Relaxed structures: WB

A uniaxial stress strained WB along [110]. Positive strain is tensile. The atoms and the rest of the lattice relaxed, so that the only stress is the imposed one.

WB (I41/amd), -1% uniaxial strain along [110], relaxed in r2SCAN (VASP):
{"group": "Fddd", "origin": 2, "cell": {"a": 4.386, "b": 4.435, "c": 16.965}, "sites": [["B", "16g", 0.125, 0.125, 0.4689], ["W", "16g", 0.125, 0.125, 0.3219]]}

WB (I41/amd), -1% uniaxial strain along [110], relaxed in PBEsol (VASP):
{"group": "Fddd", "origin": 2, "cell": {"a": 4.372, "b": 4.421, "c": 16.925}, "sites": [["B", "16g", 0.125, 0.125, 0.4688], ["W", "16g", 0.125, 0.125, 0.322]]}

WB (I41/amd), -2% uniaxial strain along [110], relaxed in r2SCAN (VASP):
{"group": "Fddd", "origin": 2, "cell": {"a": 4.341, "b": 4.439, "c": 17.032}, "sites": [["B", "16g", 0.125, 0.125, 0.4691], ["W", "16g", 0.125, 0.125, 0.3219]]}

WB (I41/amd), -2% uniaxial strain along [110], relaxed in PBEsol (VASP):
{"group": "Fddd", "origin": 2, "cell": {"a": 4.328, "b": 4.424, "c": 16.995}, "sites": [["B", "16g", 0.125, 0.125, 0.469], ["W", "16g", 0.125, 0.125, 0.322]]}

WB (I41/amd), -3% uniaxial strain along [110], relaxed in r2SCAN (VASP):
{"group": "Fddd", "origin": 2, "cell": {"a": 4.297, "b": 4.442, "c": 17.109}, "sites": [["B", "16g", 0.125, 0.125, 0.2807], ["W", "16g", 0.125, 0.125, 0.4281]]}

WB (I41/amd), -3% uniaxial strain along [110], relaxed in PBEsol (VASP):
{"group": "Fddd", "origin": 2, "cell": {"a": 4.284, "b": 4.427, "c": 17.074}, "sites": [["B", "16g", 0.125, 0.125, 0.4692], ["W", "16g", 0.125, 0.125, 0.3219]]}

WB (I41/amd), -3% uniaxial strain along [110], other dimensions held, relaxed in r2SCAN (VASP):
{"group": "Fddd", "origin": 2, "cell": {"a": 4.297, "b": 4.43, "c": 16.905}, "sites": [["B", "16g", 0.125, 0.125, 0.2809], ["W", "16g", 0.125, 0.125, 0.428]]}

WB (I41/amd), -3% uniaxial strain along [110], other dimensions held, relaxed in PBEsol (VASP):
{"group": "Fddd", "origin": 2, "cell": {"a": 4.284, "b": 4.416, "c": 16.863}, "sites": [["B", "16g", 0.125, 0.125, 0.281], ["W", "16g", 0.125, 0.125, 0.4279]]}
